Relaxed structures: Co3Pt2NiSi3

In Co3Pt2NiSi3, one Si atom in 12 (next to 7 Co and 1 Pt) was replaced by Ga, In or Bi. All runs used one cell of 36 atoms, in which the atoms and the lattice relaxed.

Co3Pt2NiSi3 (P3m1), relaxed in r2SCAN:
{"group": "P3m1", "cell": {"a": 3.809, "c": 9.369}, "sites": [["Co", "1a", 0, 0, 0.0752], ["Co", "1b", "1/3", "2/3", 0.9214], ["Co", "1c", "2/3", "1/3", 0.7531], ["Ni", "1b", "1/3", "2/3", 0.4193], ["Pt", "1a", 0, 0, 0.5837], ["Pt", "1c", "2/3", "1/3", 0.2445], ["Si", "1a", 0, 0, 0.329], ["Si", "1b", "1/3", "2/3", 0.6847], ["Si", "1c", "2/3", "1/3", 0.9892]]}

Co3Pt2NiSi3 (P3m1), relaxed in HSE06:
{"group": "P3m1", "cell": {"a": 3.783, "c": 9.367}, "sites": [["Co", "1a", 0, 0, 0.2466], ["Co", "1b", "1/3", "2/3", 0.9248], ["Co", "1c", "2/3", "1/3", 0.0793], ["Ni", "1c", "2/3", "1/3", 0.5811], ["Pt", "1a", 0, 0, 0.7563], ["Pt", "1b", "1/3", "2/3", 0.4158], ["Si", "1a", 0, 0, 0.0123], ["Si", "1b", "1/3", "2/3", 0.6708], ["Si", "1c", "2/3", "1/3", 0.313]]}

Co3Pt2NiSi3 (P3m1), relaxed in HSEsol:
{"group": "P3m1", "cell": {"a": 3.757, "c": 9.292}, "sites": [["Co", "1a", 0, 0, 0.0752], ["Co", "1b", "1/3", "2/3", 0.9211], ["Co", "1c", "2/3", "1/3", 0.7532], ["Ni", "1b", "1/3", "2/3", 0.4189], ["Pt", "1a", 0, 0, 0.5841], ["Pt", "1c", "2/3", "1/3", 0.2435], ["Si", "1a", 0, 0, 0.3291], ["Si", "1b", "1/3", "2/3", 0.6874], ["Si", "1c", "2/3", "1/3", 0.9875]]}

Ga substituting for Si (next to 7 Co and 1 Pt) in Co3Pt2NiSi3 (P3m1), 1 in 12, relaxed in r2SCAN:
{"group": "P3m1", "cell": {"a": 7.647, "c": 9.373}, "sites": [["Co", "1a", 0, 0, 0.7448], ["Co", "1b", "1/3", "2/3", 0.076], ["Co", "1c", "2/3", "1/3", 0.921], ["Co", "3d", 0.1717, 0.3434, 0.92], ["Co", "3d", 0.3411, 0.1705, 0.0772], ["Co", "3d", 0.5001, 0.0003, 0.7524], ["Ga", "1a", 0, 0, 0.9879], ["Ni", "1c", "2/3", "1/3", 0.4189], ["Ni", "3d", 0.167, 0.334, 0.4201], ["Pt", "1a", 0, 0, 0.2493], ["Pt", "1b", "1/3", "2/3", 0.5844], ["Pt", "3d", 0.0008, 0.5004, 0.2461], ["Pt", "3d", 0.3345, 0.1673, 0.583], ["Si", "1b", "1/3", "2/3", 0.3301], ["Si", "1c", "2/3", "1/3", 0.6841], ["Si", "3d", 0.1667, 0.3333, 0.6838], ["Si", "3d", 0.3337, 0.1669, 0.3288], ["Si", "3d", 0.5005, 0.001, 0.9898]]}

Ga substituting for Si (next to 7 Co and 1 Pt) in Co3Pt2NiSi3 (P3m1), 1 in 12, relaxed in PBEsol:
{"group": "P3m1", "cell": {"a": 7.63, "c": 9.341}, "sites": [["Co", "1a", 0, 0, 0.256], ["Co", "1b", "1/3", "2/3", 0.9239], ["Co", "1c", "2/3", "1/3", 0.0783], ["Co", "3d", 0.1717, 0.3434, 0.079], ["Co", "3d", 0.3405, 0.1703, 0.9227], ["Co", "3d", 0.5001, 0.0003, 0.2482], ["Ga", "1a", 0, 0, 0.0125], ["Ni", "1c", "2/3", "1/3", 0.581], ["Ni", "3d", 0.1669, 0.3338, 0.5798], ["Pt", "1a", 0, 0, 0.751], ["Pt", "1b", "1/3", "2/3", 0.4159], ["Pt", "3d", 0.0008, 0.5004, 0.754], ["Pt", "3d", 0.3345, 0.1672, 0.4172], ["Si", "1b", "1/3", "2/3", 0.67], ["Si", "1c", "2/3", "1/3", 0.3158], ["Si", "3d", 0.1667, 0.3334, 0.316], ["Si", "3d", 0.3337, 0.1668, 0.6712], ["Si", "3d", 0.5006, 0.0013, 0.0103]]}

Ga substituting for Si (next to 7 Co and 1 Pt) in Co3Pt2NiSi3 (P3m1), 1 in 12, relaxed in HSE06:
{"group": "P3m1", "cell": {"a": 7.606, "c": 9.357}, "sites": [["Co", "1a", 0, 0, 0.256], ["Co", "1b", "1/3", "2/3", 0.9243], ["Co", "1c", "2/3", "1/3", 0.0793], ["Co", "3d", 0.1722, 0.3444, 0.0805], ["Co", "3d", 0.3422, 0.1711, 0.9228], ["Co", "3d", 0.5001, 0.0002, 0.2473], ["Ga", "1a", 0, 0, 0.0137], ["Ni", "1c", "2/3", "1/3", 0.5817], ["Ni", "3d", 0.1671, 0.3341, 0.5801], ["Pt", "1a", 0, 0, 0.7513], ["Pt", "1b", "1/3", "2/3", 0.4146], ["Pt", "3d", 0.0012, 0.5006, 0.7545], ["Pt", "3d", 0.3351, 0.1676, 0.4167], ["Si", "1b", "1/3", "2/3", 0.6692], ["Si", "1c", "2/3", "1/3", 0.3135], ["Si", "3d", 0.1664, 0.3329, 0.314], ["Si", "3d", 0.3339, 0.167, 0.6713], ["Si", "3d", 0.5007, 0.0013, 0.0116]]}

In substituting for Si (next to 7 Co and 1 Pt) in Co3Pt2NiSi3 (P3m1), 1 in 12, relaxed in r2SCAN:
{"group": "P3m1", "cell": {"a": 7.689, "c": 9.431}, "sites": [["Co", "1a", 0, 0, 0.7293], ["Co", "1b", "1/3", "2/3", 0.0786], ["Co", "1c", "2/3", "1/3", 0.9197], ["Co", "3d", 0.1805, 0.361, 0.9154], ["Co", "3d", 0.3536, 0.1768, 0.0823], ["Co", "3d", 0.5003, 0.0005, 0.7514], ["In", "1a", 0, 0, 0.9848], ["Ni", "1c", "2/3", "1/3", 0.4192], ["Ni", "3d", 0.1675, 0.3349, 0.4213], ["Pt", "1a", 0, 0, 0.2597], ["Pt", "1b", "1/3", "2/3", 0.5841], ["Pt", "3d", 0.0021, 0.501, 0.2484], ["Pt", "3d", 0.337, 0.1685, 0.5822], ["Si", "1b", "1/3", "2/3", 0.3317], ["Si", "1c", "2/3", "1/3", 0.684], ["Si", "3d", 0.1674, 0.3347, 0.6806], ["Si", "3d", 0.336, 0.168, 0.3305], ["Si", "3d", 0.5016, 0.0032, 0.9908]]}

In substituting for Si (next to 7 Co and 1 Pt) in Co3Pt2NiSi3 (P3m1), 1 in 12, relaxed in PBEsol:
{"group": "P3m1", "cell": {"a": 7.668, "c": 9.407}, "sites": [["Co", "1a", 0, 0, 0.2721], ["Co", "1b", "1/3", "2/3", 0.9203], ["Co", "1c", "2/3", "1/3", 0.08], ["Co", "3d", 0.1811, 0.3622, 0.0839], ["Co", "3d", 0.3521, 0.1761, 0.9172], ["Co", "3d", 0.5003, 0.0006, 0.249], ["In", "1a", 0, 0, 0.017], ["Ni", "1c", "2/3", "1/3", 0.5809], ["Ni", "3d", 0.1672, 0.3344, 0.5786], ["Pt", "1a", 0, 0, 0.7422], ["Pt", "1b", "1/3", "2/3", 0.4162], ["Pt", "3d", 0.0021, 0.501, 0.7515], ["Pt", "3d", 0.3371, 0.1686, 0.418], ["Si", "1b", "1/3", "2/3", 0.6681], ["Si", "1c", "2/3", "1/3", 0.3159], ["Si", "3d", 0.1674, 0.3349, 0.3192], ["Si", "3d", 0.3356, 0.1678, 0.6694], ["Si", "3d", 0.502, 0.0041, 0.0089]]}

In substituting for Si (next to 7 Co and 1 Pt) in Co3Pt2NiSi3 (P3m1), 1 in 12, relaxed in HSE06:
{"group": "P3m1", "cell": {"a": 7.652, "c": 9.406}, "sites": [["Co", "1a", 0, 0, 0.7294], ["Co", "1b", "1/3", "2/3", 0.0772], ["Co", "1c", "2/3", "1/3", 0.9198], ["Co", "3d", 0.1802, 0.3604, 0.9154], ["Co", "3d", 0.3543, 0.1772, 0.0819], ["Co", "3d", 0.5001, 0.0003, 0.7515], ["In", "1a", 0, 0, 0.9844], ["Ni", "1c", "2/3", "1/3", 0.4183], ["Ni", "3d", 0.1676, 0.3353, 0.4213], ["Pt", "1a", 0, 0, 0.2598], ["Pt", "1b", "1/3", "2/3", 0.5855], ["Pt", "3d", 0.0027, 0.5013, 0.2477], ["Pt", "3d", 0.3377, 0.1689, 0.5823], ["Si", "1b", "1/3", "2/3", 0.3328], ["Si", "1c", "2/3", "1/3", 0.6864], ["Si", "3d", 0.167, 0.3339, 0.6828], ["Si", "3d", 0.3364, 0.1682, 0.3301], ["Si", "3d", 0.5016, 0.0033, 0.9891]]}

Bi substituting for Si (next to 7 Co and 1 Pt) in Co3Pt2NiSi3 (P3m1), 1 in 12, relaxed in r2SCAN:
{"group": "P3m1", "cell": {"a": 7.696, "c": 9.464}, "sites": [["Bi", "1a", 0, 0, 0.9848], ["Co", "1a", 0, 0, 0.7278], ["Co", "1b", "1/3", "2/3", 0.0774], ["Co", "1c", "2/3", "1/3", 0.9199], ["Co", "3d", 0.0005, 0.5003, 0.7514], ["Co", "3d", 0.1802, 0.3604, 0.914], ["Co", "3d", 0.3533, 0.1767, 0.0834], ["Ni", "1c", "2/3", "1/3", 0.4206], ["Ni", "3d", 0.1677, 0.3354, 0.421], ["Pt", "1a", 0, 0, 0.2651], ["Pt", "1b", "1/3", "2/3", 0.5818], ["Pt", "3d", 0.0014, 0.5007, 0.2479], ["Pt", "3d", 0.3372, 0.1686, 0.5831], ["Si", "1b", "1/3", "2/3", 0.3295], ["Si", "1c", "2/3", "1/3", 0.6853], ["Si", "3d", 0.1683, 0.3366, 0.6788], ["Si", "3d", 0.3379, 0.169, 0.3324], ["Si", "3d", 0.5015, 0.0031, 0.9905]]}

Bi substituting for Si (next to 7 Co and 1 Pt) in Co3Pt2NiSi3 (P3m1), 1 in 12, relaxed in PBEsol:
{"group": "P3m1", "cell": {"a": 7.677, "c": 9.432}, "sites": [["Bi", "1a", 0, 0, 0.0171], ["Co", "1a", 0, 0, 0.274], ["Co", "1b", "1/3", "2/3", 0.9216], ["Co", "1c", "2/3", "1/3", 0.0793], ["Co", "3d", 0.0004, 0.5002, 0.2491], ["Co", "3d", 0.1808, 0.3616, 0.0852], ["Co", "3d", 0.3519, 0.1759, 0.916], ["Ni", "1c", "2/3", "1/3", 0.5796], ["Ni", "3d", 0.1675, 0.335, 0.579], ["Pt", "1a", 0, 0, 0.7364], ["Pt", "1b", "1/3", "2/3", 0.4185], ["Pt", "3d", 0.0015, 0.5008, 0.7519], ["Pt", "3d", 0.3375, 0.1688, 0.4172], ["Si", "1b", "1/3", "2/3", 0.6704], ["Si", "1c", "2/3", "1/3", 0.3143], ["Si", "3d", 0.1684, 0.3367, 0.321], ["Si", "3d", 0.3376, 0.1688, 0.6677], ["Si", "3d", 0.502, 0.0039, 0.0092]]}

Bi substituting for Si (next to 7 Co and 1 Pt) in Co3Pt2NiSi3 (P3m1), 1 in 12, relaxed in HSE06:
{"group": "P3m1", "cell": {"a": 7.647, "c": 9.452}, "sites": [["Bi", "1a", 0, 0, 0.9858], ["Co", "1a", 0, 0, 0.7305], ["Co", "1b", "1/3", "2/3", 0.0763], ["Co", "1c", "2/3", "1/3", 0.9195], ["Co", "3d", 0.0008, 0.5004, 0.7518], ["Co", "3d", 0.1791, 0.3582, 0.9139], ["Co", "3d", 0.3533, 0.1767, 0.0825], ["Ni", "1c", "2/3", "1/3", 0.4199], ["Ni", "3d", 0.1678, 0.3356, 0.4207], ["Pt", "1a", 0, 0, 0.2648], ["Pt", "1b", "1/3", "2/3", 0.583], ["Pt", "3d", 0.0017, 0.5009, 0.2468], ["Pt", "3d", 0.3372, 0.1686, 0.5832], ["Si", "1b", "1/3", "2/3", 0.3305], ["Si", "1c", "2/3", "1/3", 0.6874], ["Si", "3d", 0.1679, 0.3359, 0.681], ["Si", "3d", 0.3384, 0.1692, 0.3322], ["Si", "3d", 0.5013, 0.0027, 0.9886]]}

Bi substituting for Si (next to 7 Co and 1 Pt) in Co3Pt2NiSi3 (P3m1), 1 in 12, relaxed in HSEsol:
{"group": "P3m1", "cell": {"a": 7.592, "c": 9.375}, "sites": [["Bi", "1a", 0, 0, 0.9856], ["Co", "1a", 0, 0, 0.7305], ["Co", "1b", "1/3", "2/3", 0.0761], ["Co", "1c", "2/3", "1/3", 0.92], ["Co", "3d", 0.0009, 0.5005, 0.7516], ["Co", "3d", 0.1788, 0.3576, 0.9143], ["Co", "3d", 0.3528, 0.1764, 0.0827], ["Ni", "1c", "2/3", "1/3", 0.42], ["Ni", "3d", 0.1678, 0.3355, 0.4207], ["Pt", "1a", 0, 0, 0.2642], ["Pt", "1b", "1/3", "2/3", 0.5827], ["Pt", "3d", 0.0017, 0.5009, 0.2466], ["Pt", "3d", 0.3372, 0.1686, 0.5832], ["Si", "1b", "1/3", "2/3", 0.33], ["Si", "1c", "2/3", "1/3", 0.6879], ["Si", "3d", 0.168, 0.3359, 0.6812], ["Si", "3d", 0.3384, 0.1692, 0.3321], ["Si", "3d", 0.5014, 0.0027, 0.9885]]}
